Orthorhombic Pb2Mn2PAs from first principles

Pb2Mn2PAs was modelled from Na2Mn2PAs (P4mm; itself made from NaMnAs by substitution) by replacing Na by Pb.

How was it computed?
VASP relaxed the cell in PBE, with PBE PAW potentials (P, Mn_pv, As, Pb_d), a 520 eV cutoff, Gaussian smearing of 0.1 eV. A copy was also relaxed with the machine-learned potential MACE-MPA-0.

Computing times, on virtual CPUs of a shared server
Method | k-points | One run
PBE (VASP) | 10×10×6 | 2.4 min on 8 CPUs
MS2 (VASP) | 10×10×6 | 6.1 min on 16 CPUs
MACE-MPA-0 | n/a | under 1 s on 1 CPU
One run is the wall time to compute the 6-atom cell from scratch, at fixed geometry with those k-points, plus any analysis of its bands, orbitals and charges, which differs between methods.

To within 0.02 Å, the relaxed crystal has the higher symmetry P4mm. A machine-learned potential finds that this structure, once disturbed, distorts and gains at least 16 meV per atom. In a test of crystals so near a higher symmetry, about one in twenty had stopped over 1 meV per atom short of its minimum. The density of states is a broadened average over interpolated bands, and can be 20% or more from the value at the Fermi level itself. The formation energy's elemental references include antiferromagnetic fcc Mn and orthorhombic P. Bulk Pb2Mn2PAs was computed with one antiparallel order, which can lower its symmetry. At its relaxed geometry under PBE, the parallel order ends about 110 meV per magnetic atom higher, and no other order was tried.

Where are the atoms?
The crystal is orthorhombic (Pmm2). Its primitive cell in JSON:
{"lattice_angstrom": [[4.07, 0.0, 0.0], [0.0, 4.0731, 0.0], [0.0, 0.0, 7.6245]], "species": ["Pb", "Pb", "P", "Mn", "Mn", "As"], "fractional": [[0.5, 0.5, 0.6488], [0.0, 0.0, 0.371], [0.0, 0.0, 0.8378], [0.5, 0.0, 0.9857], [0.0, 0.5, 0.9852], [0.5, 0.5, 0.1714]]}

What does the calculation predict?
Formation energy (eV/atom): PBE gives −0.098, MACE-MPA-0 gives −0.109
Volume per atom (Å³): PBE gives 21.07, MACE-MPA-0 gives 20.43
Bulk modulus (GPa): MACE-MPA-0 gives 18
Density of states at E_F (states/eV per atom): PBE gives 0.66

It has no band gap in PBE.

What is known of its stability?
At 0 K, MACE-MPA-0 finds it unstable, with imaginary vibration in a supercell of 24 atoms (down to 27i cm⁻¹).